Crystal record: Hf5NbAu2 (P-4m2)

Hf5NbAu2 was derived from Nb3Au (Pm-3n) by replacing 83.3% of the Nb by Hf in an ordered pattern.

How was it computed?
Structure relaxed by r2SCAN in a DFT program. Relaxed separately: PBEsol and the machine-learned potential PET-OMAD-S.

Computing times, on virtual CPUs of a shared AMD EPYC server
Method | k-points | One run
r2SCAN | 8×8×8 | 3.3 min on 1 CPU
PBEsol | 8×8×8 | 2.3 min on 1 CPU
r2SCAN+rVV10 | 8×8×8 | 70 s on 2 CPUs
PET-OMAD-S | n/a | under 1 s on 1 CPU
PBEsol+DMFT (w2dynamics) | 6×6×6 | not given
One run is the wall time to compute the 8-atom cell from scratch, at fixed geometry with those k-points, plus any analysis of its bands, orbitals and charges, which differs between methods. DMFT's k-points and times are for primitive cells, which can have fewer atoms, and one run covers its bands and all the iterations of its loop.

The density of states is a broadened average over interpolated bands, and can be 20% or more from the value at the Fermi level itself.

Where are the atoms?
The crystal is tetragonal (P-4m2). Its primitive cell in POSCAR format:
Hf5NbAu2
1.0
5.4212 0 0
0 5.4212 0
0 0 5.3554
Hf Nb Au
5 1 2
Direct
0.2486 0 0.4956
0.7514 0 0.4956
0.5 0.7486 0.0044
0.5 0.2514 0.0044
0 0.5 0.75
0 0.5 0.25
0 0 0.9962
0.5 0.5 0.5038

What does the calculation predict?
Property | Method and value
Formation energy (eV/atom) | r2SCAN gives −0.290, PBEsol gives −0.309, PET-OMAD-S gives −0.298
Volume per atom (Å³) | r2SCAN gives 19.67, PBEsol gives 19.19, PET-OMAD-S gives 19.32
Bulk modulus (GPa) | PBEsol gives 150, PET-OMAD-S gives 136
Density of states within 0.4 eV of E_F (states/eV per atom) | r2SCAN gives 0.75, PBEsol gives 0.81
Shear modulus (GPa) | PBEsol gives 77, PET-OMAD-S gives 66
Debye temperature from elasticity (K) | PBEsol gives 281, PET-OMAD-S gives 261

It has no band gap in r2SCAN, and the states at the Fermi level are mainly Hf d. Dynamical mean-field theory (PBEsol+DMFT in w2dynamics; U = 3 eV and J = 0.48 eV on Nb d) describes the paramagnet at 600 K. Such results depend on U and J. The paramagnet is a Fermi liquid. It has a mass enhancement of 1.1 and no large unscreened d moment.

What is known of its stability?
At 0 K, r2SCAN finds no imaginary vibration at the zone centre. Its r2SCAN energy of mixing from Nb3Au and Hf3Au in the Pm-3n structure is −21 meV/atom.